Relaxed structures: Zr3S4Te2

Biaxial strain was applied to Zr3S4Te2 in the (0001) plane. Positive strain is tensile. Indices refer to the conventional cell of the ordered crystal (P-3m1). The atoms and the rest of the lattice relaxed, so that the only stress is the imposed one.

Zr3S4Te2 (P-3m1), relaxed in r2SCAN+rVV10 (our DFT code):
{"group": "P-3m1", "cell": {"a": 3.768, "c": 18.654}, "sites": [["S", "2d", "1/3", "2/3", 0.5753], ["S", "2d", "1/3", "2/3", 0.9196], ["Te", "2d", "1/3", "2/3", 0.2545], ["Zr", "1b", 0, 0, 0.5], ["Zr", "2c", 0, 0, 0.1511]]}

Zr3S4Te2 (P-3m1), -1% biaxial strain in the (0001) plane, relaxed in r2SCAN+rVV10 (our DFT code):
{"group": "P-3m1", "cell": {"a": 3.73, "c": 18.747}, "sites": [["S", "2d", "1/3", "2/3", 0.5759], ["S", "2d", "1/3", "2/3", 0.9203], ["Te", "2d", "1/3", "2/3", 0.2548], ["Zr", "1b", 0, 0, 0.5], ["Zr", "2c", 0, 0, 0.1512]]}

Zr3S4Te2 (P-3m1), -1% biaxial strain in the (0001) plane, relaxed in rVV10 (our DFT code):
{"group": "P-3m1", "cell": {"a": 3.759, "c": 18.711}, "sites": [["S", "2d", "1/3", "2/3", 0.5771], ["S", "2d", "1/3", "2/3", 0.9217], ["Te", "2d", "1/3", "2/3", 0.2567], ["Zr", "1b", 0, 0, 0.5], ["Zr", "2c", 0, 0, 0.1506]]}

Zr3S4Te2 (P-3m1), -1% biaxial strain in the (0001) plane, relaxed in LDA (VASP):
{"group": "P-3m1", "cell": {"a": 3.625, "c": 18.191}, "sites": [["S", "2d", "1/3", "2/3", 0.58], ["S", "2d", "1/3", "2/3", 0.9238], ["Te", "2d", "1/3", "2/3", 0.2607], ["Zr", "1b", 0, 0, 0.5], ["Zr", "2c", 0, 0, 0.1518]]}

Zr3S4Te2 (P-3m1), -0.5% biaxial strain in the (0001) plane, relaxed in r2SCAN+rVV10 (our DFT code):
{"group": "P-3m1", "cell": {"a": 3.749, "c": 18.7}, "sites": [["S", "2d", "1/3", "2/3", 0.5756], ["S", "2d", "1/3", "2/3", 0.92], ["Te", "2d", "1/3", "2/3", 0.2546], ["Zr", "1b", 0, 0, 0.5], ["Zr", "2c", 0, 0, 0.1512]]}

Zr3S4Te2 (P-3m1), -0.5% biaxial strain in the (0001) plane, relaxed in rVV10 (our DFT code):
{"group": "P-3m1", "cell": {"a": 3.778, "c": 18.651}, "sites": [["S", "2d", "1/3", "2/3", 0.5768], ["S", "2d", "1/3", "2/3", 0.9213], ["Te", "2d", "1/3", "2/3", 0.2565], ["Zr", "1b", 0, 0, 0.5], ["Zr", "2c", 0, 0, 0.1506]]}

Zr3S4Te2 (P-3m1), -0.5% biaxial strain in the (0001) plane, relaxed in LDA (VASP):
{"group": "P-3m1", "cell": {"a": 3.644, "c": 18.147}, "sites": [["S", "2d", "1/3", "2/3", 0.5796], ["S", "2d", "1/3", "2/3", 0.9233], ["Te", "2d", "1/3", "2/3", 0.2604], ["Zr", "1b", 0, 0, 0.5], ["Zr", "2c", 0, 0, 0.1518]]}

Zr3S4Te2 (P-3m1), +0.5% biaxial strain in the (0001) plane, relaxed in r2SCAN+rVV10 (our DFT code):
{"group": "P-3m1", "cell": {"a": 3.787, "c": 18.602}, "sites": [["S", "2d", "1/3", "2/3", 0.575], ["S", "2d", "1/3", "2/3", 0.9193], ["Te", "2d", "1/3", "2/3", 0.2543], ["Zr", "1b", 0, 0, 0.5], ["Zr", "2c", 0, 0, 0.1511]]}

Zr3S4Te2 (P-3m1), +0.5% biaxial strain in the (0001) plane, relaxed in rVV10 (our DFT code):
{"group": "P-3m1", "cell": {"a": 3.816, "c": 18.54}, "sites": [["S", "2d", "1/3", "2/3", 0.5763], ["S", "2d", "1/3", "2/3", 0.9206], ["Te", "2d", "1/3", "2/3", 0.2561], ["Zr", "1b", 0, 0, 0.5], ["Zr", "2c", 0, 0, 0.1505]]}

Zr3S4Te2 (P-3m1), +0.5% biaxial strain in the (0001) plane, relaxed in LDA (VASP):
{"group": "P-3m1", "cell": {"a": 3.68, "c": 18.053}, "sites": [["S", "2d", "1/3", "2/3", 0.579], ["S", "2d", "1/3", "2/3", 0.9224], ["Te", "2d", "1/3", "2/3", 0.2598], ["Zr", "1b", 0, 0, 0.5], ["Zr", "2c", 0, 0, 0.1517]]}

Zr3S4Te2 (P-3m1), +1% biaxial strain in the (0001) plane, relaxed in r2SCAN+rVV10 (our DFT code):
{"group": "P-3m1", "cell": {"a": 3.806, "c": 18.548}, "sites": [["S", "2d", "1/3", "2/3", 0.5747], ["S", "2d", "1/3", "2/3", 0.919], ["Te", "2d", "1/3", "2/3", 0.2541], ["Zr", "1b", 0, 0, 0.5], ["Zr", "2c", 0, 0, 0.1511]]}

Zr3S4Te2 (P-3m1), +1% biaxial strain in the (0001) plane, relaxed in rVV10 (our DFT code):
{"group": "P-3m1", "cell": {"a": 3.835, "c": 18.485}, "sites": [["S", "2d", "1/3", "2/3", 0.576], ["S", "2d", "1/3", "2/3", 0.9203], ["Te", "2d", "1/3", "2/3", 0.256], ["Zr", "1b", 0, 0, 0.5], ["Zr", "2c", 0, 0, 0.1504]]}

Zr3S4Te2 (P-3m1), +1% biaxial strain in the (0001) plane, relaxed in LDA (VASP):
{"group": "P-3m1", "cell": {"a": 3.698, "c": 18.004}, "sites": [["S", "2d", "1/3", "2/3", 0.5787], ["S", "2d", "1/3", "2/3", 0.9219], ["Te", "2d", "1/3", "2/3", 0.2595], ["Zr", "1b", 0, 0, 0.5], ["Zr", "2c", 0, 0, 0.1517]]}

Zr3S4Te2 (P-3m1), +1% biaxial strain in the (0001) plane, other dimensions held, relaxed in r2SCAN+rVV10 (our DFT code):
{"group": "P-3m1", "cell": {"a": 3.806, "c": 18.653}, "sites": [["S", "2d", "1/3", "2/3", 0.5743], ["S", "2d", "1/3", "2/3", 0.9186], ["Te", "2d", "1/3", "2/3", 0.2537], ["Zr", "1b", 0, 0, 0.5], ["Zr", "2c", 0, 0, 0.1511]]}

Zr3S4Te2 (P-3m1), +1% biaxial strain in the (0001) plane, other dimensions held, relaxed in rVV10 (our DFT code):
{"group": "P-3m1", "cell": {"a": 3.835, "c": 18.594}, "sites": [["S", "2d", "1/3", "2/3", 0.5756], ["S", "2d", "1/3", "2/3", 0.9199], ["Te", "2d", "1/3", "2/3", 0.2555], ["Zr", "1b", 0, 0, 0.5], ["Zr", "2c", 0, 0, 0.1505]]}

Zr3S4Te2 (P-3m1), +1% biaxial strain in the (0001) plane, other dimensions held, relaxed in LDA (VASP):
{"group": "P-3m1", "cell": {"a": 3.698, "c": 18.099}, "sites": [["S", "2d", "1/3", "2/3", 0.5783], ["S", "2d", "1/3", "2/3", 0.9215], ["Te", "2d", "1/3", "2/3", 0.2591], ["Zr", "1b", 0, 0, 0.5], ["Zr", "2c", 0, 0, 0.1518]]}
